Tetragonal HfFe2InSb from first principles

The starting structure is that of Co2ZrSi2 (I4/mmm), with Si replaced by equal parts of In and Sb and Co replaced by Fe and Zr replaced by Hf in one ordered arrangement.

How was it computed?
We optimised the atoms and lattice with plane-wave PBE in VASP, keeping the symmetry.

Computing times, on virtual CPUs of a shared server
Method | k-points | One run
PBE (VASP) | 9×9×3 | 2.9 min on 6 CPUs
One run is the wall time to compute the 10-atom cell from scratch, at fixed geometry with those k-points, plus any analysis of its bands, orbitals and charges, which differs between methods.

A machine-learned potential finds that this structure, once disturbed, distorts and gains at least 128 meV per atom. The density of states is a broadened average over interpolated bands, and can be 20% or more from the value at the Fermi level itself. Bulk HfFe2InSb was computed with one antiparallel order, which can lower its symmetry. At its relaxed geometry under PBE, the parallel order ends about 20 meV per magnetic atom higher, and no other order was tried.

Where are the atoms?
The crystal is tetragonal (I4mm). Its 10-atom cell in extended XYZ format, in Å:
10
Lattice="3.7481 0 0 0 3.7481 0 0 0 13.49" pbc="T T T"
Fe 1.874 0 10.043
Fe 0 1.874 10.043
Fe 0 1.874 3.298
Fe 1.874 0 3.298
In 1.874 1.874 11.956
In 0 0 5.211
Sb 0 0 8.18
Sb 1.874 1.874 1.435
Hf 0 0 0.249
Hf 1.874 1.874 6.994

What does the calculation predict?
Formation energy (eV/atom): PBE gives 0.177
Volume per atom (Å³): PBE gives 18.95
Density of states within 0.4 eV of E_F (states/eV per atom): PBE gives 0.71

It has no band gap in PBE, and the states at the Fermi level are mainly Fe d. The machine-learned potential SevenNet-0 has no result, as it relaxes the parent to another structure.

What is known of its stability?
In PBE it is unstable against its elements.